Computed properties of SrCuN (P42/mmc)

This crystal was built from CaCuN (P42/mmc) by replacing Ca by Sr.

How was it computed?
r2SCAN: meta-GGA DFT (VASP), gave the structure
HSE06: hybrid DFT (VASP), at the r2SCAN geometry
PBEsol: plane-wave DFT (VASP), relaxed for itself
MACE-MPA-0: machine-learned potential, relaxed for itself

Computing times, on virtual CPUs of a shared Intel Xeon server
Method | k-points | One run
r2SCAN (VASP) | 7×7×4 | not given
r2SCAN (GPAW) | 7×7×4 | 3.1 min on 4 CPUs
PBEsol (VASP) | 7×7×4 | not given
HLE17 (VASP) | 7×7×4 | not given
SCAN (GPAW) | 7×7×4 | 5.4 min on 2 CPUs
HSE06 (VASP) | 4×4×2 | not given
sX-LDA (VASP) | 4×4×2 | not given
MACE-MPA-0 | n/a | under 1 s on 1 CPU
One run is the wall time to compute the 6-atom cell from scratch, at fixed geometry with those k-points, plus any analysis of its bands, orbitals and charges, which differs between methods.

Where are the atoms?
The crystal is tetragonal (P42/mmc). Its primitive cell in extended XYZ format, in Å:
6
Lattice="3.743 0 0 0 3.743 0 0 0 7.4541" pbc="T T T"
N 0 1.871 0
N 1.871 0 3.727
Sr 0 0 1.864
Sr 0 0 5.591
Cu 1.871 1.871 0
Cu 1.871 1.871 3.727

Sr has 4 N at 2.64 Å.

What does the calculation predict?
Band gap (eV): r2SCAN gives 0.00, HSE06 gives 0.68, PBEsol gives 0.00
Formation energy (eV/atom): r2SCAN gives −0.547, PBEsol gives −0.493, MACE-MPA-0 gives −0.467
Volume per atom (Å³): r2SCAN gives 17.41, PBEsol gives 16.98, MACE-MPA-0 gives 17.55
Bulk modulus (GPa): PBEsol gives 92, MACE-MPA-0 gives 78
Shear modulus (GPa): PBEsol gives 44, MACE-MPA-0 gives 37
Debye temperature from elasticity (K): PBEsol gives 371, MACE-MPA-0 gives 339
Highest TO phonon at Γ (cm⁻¹): r2SCAN gives 630, PBEsol gives 649, MACE-MPA-0 gives 568

It has no band gap in r2SCAN. In GPAW, r2SCAN gives a formation energy of −0.500 eV/atom.

What is known of its stability?
At 0 K, r2SCAN finds no imaginary vibration at the zone centre.